Relaxed structures: NaAlSe2

One point defect at a time was put into NaAlSe2: Na vacancy; Se-on-Na antisite; Na-on-Al antisite. The perfect cell has 48 atoms. Its lattice was held, and the atoms relaxed.

NaAlSe2 (C2/m), relaxed in r2SCAN:
{"group": "C2/m", "cell": {"a": 6.413, "b": 13.697, "c": 6.209, "beta": 114.68}, "sites": [["Al", "4i", 0.0144, 0.5, 0.2591], ["Na", "4g", 0, 0.1544, 0], ["Se", "4g", 0, 0.3671, 0], ["Se", "4i", 0.1873, 0, 0.3512]]}

A neutral Na vacancy in NaAlSe2 (C2/m), 48-atom cell, relaxed in r2SCAN:
47
Lattice="9.6193 -6.8486 -0.0401 -9.6193 -6.8486 0.0401 1.9326 6.8486 -11.2923" pbc="T T T"
Na -1.493 -2.212 -11.277
Se 8.278 -1.816 -11.296
Se 8.559 1.801 -11.29
Na -1.346 2.098 -11.237
Al 1.317 -0.042 -9.855
Al 7.769 0.055 -9.859
Al -5.026 0.022 -9.818
Se 2.247 -6.877 -9.324
Se -1.012 -0.102 -9.293
Se 5.45 0.187 -9.34
Se 2.249 -0.016 -7.662
Se -0.934 -6.885 -7.618
Se -4.142 0.045 -7.602
Al 6.339 0.013 -7.158
Al 3.14 -6.84 -7.125
Al -0.079 -0.042 -7.11
Se 2.537 -5.026 -5.671
Na -3.821 -2.106 -5.654
Se 5.749 -1.807 -5.682
Na 2.608 2.119 -5.713
Na -0.637 -8.99 -5.639
Se 2.596 -8.656 -5.637
Se -3.811 -5.026 -5.608
Na -0.637 -4.772 -5.639
Na 5.738 -4.73 -5.606
Na 2.548 -2.106 -5.625
Se -0.637 -1.858 -5.639
Se -0.637 1.782 -5.639
Al -4.414 -6.84 -4.154
Al 2.006 -6.836 -4.161
Al -1.195 -0.042 -4.169
Se -0.34 -6.885 -3.661
Se 6.096 -6.865 -3.657
Se 2.868 0.045 -3.677
Se -3.52 -6.877 -1.955
Se 2.896 -6.662 -1.979
Se -0.262 -0.102 -1.986
Al 7.029 -6.891 -1.464
Al 0.577 -6.793 -1.46
Al -5.867 -6.827 -1.421
Na 0.073 -11.599 -0.042
Na 3.206 -8.828 -0.013
Se -6.413 -8.651 0.027
Se 0.068 -8.665 -0.023
Se -6.413 -4.972 0.027
Se -0.213 -5.048 -0.029
Na 0.219 -2.212 -0.002

A neutral Na vacancy in NaAlSe2 (C2/m), 48-atom cell, relaxed in PBEsol:
47
Lattice="9.4304 -6.8783 -0.0733 -9.4304 -6.8783 0.0733 1.9337 6.8783 -11.2782" pbc="T T T"
Se 8.184 -1.824 -11.294
Se 8.406 1.808 -11.313
Na 2.091 4.661 -11.263
Na -1.278 2.117 -11.211
Al 7.657 0.055 -9.866
Al -4.886 0.023 -9.78
Al 1.328 -0.04 -9.835
Se 5.329 0.181 -9.359
Se 2.19 -6.896 -9.324
Se -1.009 -0.091 -9.281
Se -0.848 -6.909 -7.593
Se -3.992 0.044 -7.564
Se 2.275 -0.029 -7.645
Al 6.228 0.007 -7.177
Al 3.095 -6.87 -7.126
Al -0.06 -0.042 -7.101
Se 2.515 -5.053 -5.659
Se 5.662 -1.815 -5.688
Na 2.567 2.129 -5.714
Na -0.605 -9.03 -5.627
Se 2.558 -8.694 -5.639
Se -3.724 -5.053 -5.595
Na -0.605 -4.786 -5.627
Na 5.653 -4.75 -5.613
Na -3.731 -2.126 -5.637
Na 2.522 -2.126 -5.616
Se -0.605 -1.864 -5.627
Se -0.605 1.789 -5.627
Al -1.15 -0.042 -4.153
Al -4.305 -6.87 -4.128
Al 1.993 -6.872 -4.15
Se -0.362 -6.909 -3.661
Se 5.945 -6.908 -3.682
Se 2.782 0.044 -3.69
Se 2.892 -6.698 -1.968
Se -0.201 -0.091 -1.973
Se -3.399 -6.896 -1.93
Al 6.893 -6.918 -1.492
Al 0.564 -6.823 -1.461
Al -5.754 -6.855 -1.4
Na 0.069 -11.64 -0.043
Na -3.301 -9.095 0.01
Na 3.143 -8.88 -0.024
Se -6.287 -8.684 0.049
Se 0.037 -8.702 -0.033
Se -0.185 -5.07 -0.014
Se -6.287 -4.992 0.049

A neutral Se-on-Na antisite in NaAlSe2 (C2/m), 48-atom cell, spin-polarized, relaxed in r2SCAN:
48
Lattice="9.6193 -6.8486 -0.0401 -9.6193 -6.8486 0.0401 1.9326 6.8486 -11.2923" pbc="T T T"
Se 2.181 -1.8 -11.29
Se 8.125 -1.767 -11.238
Na 1.855 4.635 -11.135
Na -1.833 -2.363 -10.968
Al -5.148 0.015 -9.883
Al 1.328 -0.032 -9.917
Al 7.894 0.23 -9.919
Se 2.16 -6.751 -9.347
Se -0.999 -0.124 -9.349
Se 5.505 0.712 -9.325
Se -3.933 -3.792 -9.008
Se -4.17 0.008 -7.716
Se 2.251 0.058 -7.709
Se -0.931 -6.776 -7.643
Al 3.12 -6.838 -7.171
Al -0.079 -0.028 -7.164
Al 6.411 0.186 -7.04
Se 5.724 -1.793 -5.895
Na -3.844 -2.159 -5.83
Na 2.509 -2.131 -5.802
Se -0.645 -1.891 -5.755
Na -0.561 -9.009 -5.723
Se 2.59 -8.668 -5.699
Se 2.591 -5.033 -5.687
Na 2.599 2.103 -5.682
Na 5.765 -4.786 -5.638
Se -0.664 1.743 -5.635
Na -0.533 -4.755 -5.526
Se -3.762 -5.024 -5.386
Al -4.43 -7 -4.157
Al 2.036 -6.851 -4.187
Al -1.217 -0.14 -4.218
Se -0.309 -6.96 -3.684
Se 6.065 -6.994 -3.738
Se 2.846 -0.09 -3.736
Se -3.556 -7.216 -1.958
Se 2.932 -6.577 -2.023
Se -0.314 -0.265 -2.023
Al -5.883 -6.991 -1.492
Al 6.975 -6.954 -1.542
Al 0.624 -6.783 -1.485
Na 3.222 -8.942 -0.442
Na 0.044 -11.589 -0.229
Se 6.686 -5.011 -0.175
Se -6.404 -5.088 -0.109
Se -0.256 -5.042 -0.102
Na -3.249 -4.882 -0.107
Se -6.706 -8.746 -0.013

A neutral Se-on-Na antisite in NaAlSe2 (C2/m), 48-atom cell, spin-polarized, relaxed in PBEsol:
48
Lattice="9.4304 -6.8783 -0.0733 -9.4304 -6.8783 0.0733 1.9337 6.8783 -11.2782" pbc="T T T"
Se 8.008 -1.775 -11.218
Na 1.796 4.654 -11.059
Na -1.629 -2.362 -10.939
Al 1.334 -0.011 -9.895
Al 7.769 0.256 -9.931
Al -5.01 0.017 -9.835
Se 2.101 -6.76 -9.345
Se -0.999 -0.072 -9.326
Se 5.392 0.794 -9.344
Se -3.732 -3.744 -9.008
Se -4.023 0.025 -7.671
Se 2.283 0.062 -7.694
Se -0.851 -6.776 -7.623
Al 3.07 -6.862 -7.167
Al -0.052 -0.016 -7.146
Al 6.288 0.223 -7.07
Na -3.747 -2.197 -5.878
Se 5.644 -1.788 -5.923
Na 2.493 -2.155 -5.82
Se -0.606 -1.904 -5.762
Na -0.571 -9.043 -5.733
Se 2.538 -8.71 -5.713
Se 2.563 -5.062 -5.665
Na 5.671 -4.812 -5.606
Se -0.619 1.742 -5.591
Na 2.566 2.106 -5.65
Na -0.52 -4.766 -5.493
Se -3.692 -5.039 -5.351
Al 2.01 -6.902 -4.182
Al -1.168 -0.169 -4.2
Al -4.317 -7.04 -4.132
Se 5.917 -7.077 -3.771
Se -0.343 -6.995 -3.687
Se 2.765 -0.127 -3.734
Se 2.918 -6.631 -2.017
Se -0.255 -0.303 -2.002
Se -3.422 -7.25 -1.932
Al 6.833 -7.015 -1.573
Al -5.756 -7.048 -1.459
Al 0.6 -6.82 -1.489
Na 3.144 -8.995 -0.447
Na 0.046 -11.652 -0.264
Se 6.525 -5.042 -0.253
Se -6.281 -5.123 -0.096
Se -0.218 -5.055 -0.094
Na -3.184 -4.889 -0.122
Se 0.187 -8.687 -0.003
Se -6.57 -8.803 0.051

A neutral Na-on-Al antisite in NaAlSe2 (C2/m), 48-atom cell, relaxed in r2SCAN:
48
Lattice="9.6193 -6.8486 -0.0401 -9.6193 -6.8486 0.0401 1.9326 6.8486 -11.2923" pbc="T T T"
Na -1.186 -2.077 -11.204
Na -1.186 2.077 -11.204
Se 2.096 -1.798 -11.106
Se 2.096 1.798 -11.106
Al -5.022 0 -9.966
Al 7.756 0 -9.972
Se 2.328 -6.849 -9.782
Al 2.75 0 -9.685
Se 5.293 0 -9.305
Se -1.544 0 -9.069
Se -3.669 0 -7.959
Se -1.079 -6.849 -7.708
Se 2.141 0 -7.442
Na 1.879 -6.849 -7.217
Al -0.219 0 -7.082
Al 6.254 0 -7.063
Na 5.405 -4.781 -5.731
Na -4.214 -2.067 -5.691
Se -0.769 -1.835 -5.676
Se -0.769 1.835 -5.676
Se -3.823 -5.011 -5.601
Se 5.796 -1.837 -5.641
Na -0.562 -8.984 -5.462
Na -0.562 -4.713 -5.462
Se 2.499 -8.801 -5.361
Se 2.499 -4.896 -5.361
Na 2.372 -2.149 -5.416
Na 2.372 2.149 -5.416
Al -1.361 0 -4.256
Al -4.37 -6.849 -4.152
Al 2.074 -6.849 -4.115
Se 5.949 -6.849 -3.732
Se 2.928 0 -3.63
Se -0.314 -6.849 -3.536
Se -0.382 0 -2.111
Se -3.368 -6.849 -1.987
Se 2.952 -6.849 -1.883
Al 6.927 -6.849 -1.57
Al -5.683 -6.849 -1.461
Al 0.629 -6.849 -1.399
Na 0.338 -11.565 -0.283
Na 0.338 -2.132 -0.283
Na 3.34 -9.042 -0.193
Na 3.34 -4.655 -0.193
Se -6.216 -8.692 -0.05
Se 6.339 -8.674 -0.094
Se -6.216 -5.005 -0.05
Se 6.339 -5.023 -0.094

A neutral Na-on-Al antisite in NaAlSe2 (C2/m), 48-atom cell, relaxed in PBEsol:
48
Lattice="9.4304 -6.8783 -0.0733 -9.4304 -6.8783 0.0733 1.9337 6.8783 -11.2782" pbc="T T T"
Na -1.143 -2.083 -11.17
Na -1.143 2.083 -11.17
Se 2.043 -1.8 -11.096
Se 2.043 1.8 -11.096
Al 7.692 0 -9.971
Al -4.963 0 -9.946
Se 2.184 -6.878 -9.809
Al 2.708 0 -9.676
Se 5.233 0 -9.319
Se -1.52 0 -9.076
Se -3.621 0 -7.929
Se -0.966 -6.878 -7.667
Se 2.159 0 -7.411
Na 2.04 -6.878 -7.205
Al -0.209 0 -7.08
Al 6.17 0 -7.07
Na 5.411 -4.799 -5.751
Na -4.02 -2.08 -5.677
Se -0.766 -1.843 -5.679
Se -0.766 1.843 -5.679
Se -3.72 -5.035 -5.573
Se 5.711 -1.843 -5.647
Na -0.496 -9.02 -5.475
Na -0.496 -4.737 -5.475
Na 2.391 -2.175 -5.421
Na 2.391 2.175 -5.421
Se 2.519 -8.835 -5.333
Se 2.519 -4.921 -5.333
Al -1.327 0 -4.245
Al -4.262 -6.878 -4.124
Al 2.076 -6.878 -4.089
Se 5.791 -6.878 -3.736
Se 2.836 0 -3.656
Se -0.324 -6.878 -3.553
Se -0.304 0 -2.116
Se -3.266 -6.878 -1.952
Se 2.931 -6.878 -1.843
Al 6.814 -6.878 -1.594
Al -5.594 -6.878 -1.444
Al 0.592 -6.878 -1.399
Na 0.229 -11.593 -0.276
Na 0.229 -2.163 -0.276
Na 3.257 -9.095 -0.185
Na 3.257 -4.661 -0.185
Se 6.25 -8.714 -0.114
Se 6.25 -5.043 -0.114
Se -6.139 -8.725 -0.033
Se -6.139 -5.031 -0.033
